Relaxed structures: FeMnPtPd2Ni3

Hydrostatic pressure was applied to FeMnPtPd2Ni3. The atoms and the lattice relaxed at each pressure.

FeMnPtPd2Ni3 (Pm), spin-polarized, relaxed in PBEsol:
{"group": "Pm", "cell": {"a": 4.546, "b": 2.663, "c": 8.556, "beta": 101.11}, "sites": [["Fe", "1b", 0.9862, 0.5, 0.5007], ["Mn", "1b", 0.264, 0.5, 0.2455], ["Ni", "1a", 0.0093, 0, 0.0058], ["Ni", "1a", 0.4789, 0, 0.4934], ["Ni", "1b", 0.4989, 0.5, 0.0049], ["Pd", "1a", 0.2512, 0, 0.751], ["Pd", "1a", 0.7621, 0, 0.2494], ["Pt", "1b", 0.7493, 0.5, 0.7491]]}

FeMnPtPd2Ni3 (Pm), at 1.5 GPa, spin-polarized, relaxed in PBEsol:
{"group": "Pm", "cell": {"a": 4.537, "b": 2.657, "c": 8.536, "beta": 101.09}, "sites": [["Fe", "1b", 0.9864, 0.5, 0.5006], ["Mn", "1b", 0.2639, 0.5, 0.2456], ["Ni", "1a", 0.0094, 0, 0.0059], ["Ni", "1a", 0.479, 0, 0.4933], ["Ni", "1b", 0.4988, 0.5, 0.0049], ["Pd", "1a", 0.2512, 0, 0.7511], ["Pd", "1a", 0.762, 0, 0.2494], ["Pt", "1b", 0.7494, 0.5, 0.7492]]}

FeMnPtPd2Ni3 (Pm), at 3 GPa, spin-polarized, relaxed in PBEsol:
{"group": "Pm", "cell": {"a": 4.526, "b": 2.65, "c": 8.515, "beta": 101.09}, "sites": [["Fe", "1b", 0.9866, 0.5, 0.5005], ["Mn", "1b", 0.2637, 0.5, 0.2456], ["Ni", "1a", 0.0095, 0, 0.0061], ["Ni", "1a", 0.4789, 0, 0.4932], ["Ni", "1b", 0.4988, 0.5, 0.0049], ["Pd", "1a", 0.2513, 0, 0.7511], ["Pd", "1a", 0.7618, 0, 0.2494], ["Pt", "1b", 0.7494, 0.5, 0.7492]]}

FeMnPtPd2Ni3 (Pm), at 4.5 GPa, spin-polarized, relaxed in PBEsol:
{"group": "Pm", "cell": {"a": 4.516, "b": 2.644, "c": 8.496, "beta": 101.08}, "sites": [["Fe", "1b", 0.9869, 0.5, 0.5004], ["Mn", "1b", 0.2635, 0.5, 0.2457], ["Ni", "1a", 0.0097, 0, 0.0062], ["Ni", "1a", 0.479, 0, 0.493], ["Ni", "1b", 0.4987, 0.5, 0.0049], ["Pd", "1a", 0.2513, 0, 0.7511], ["Pd", "1a", 0.7616, 0, 0.2493], ["Pt", "1b", 0.7494, 0.5, 0.7493]]}

FeMnPtPd2Ni3 (Pm), at 6 GPa, spin-polarized, relaxed in PBEsol:
{"group": "Pm", "cell": {"a": 4.507, "b": 2.638, "c": 8.476, "beta": 101.06}, "sites": [["Fe", "1b", 0.9872, 0.5, 0.5003], ["Mn", "1b", 0.2633, 0.5, 0.2457], ["Ni", "1a", 0.0097, 0, 0.0063], ["Ni", "1a", 0.479, 0, 0.4929], ["Ni", "1b", 0.4986, 0.5, 0.0049], ["Pd", "1a", 0.2513, 0, 0.7512], ["Pd", "1a", 0.7614, 0, 0.2493], ["Pt", "1b", 0.7495, 0.5, 0.7493]]}
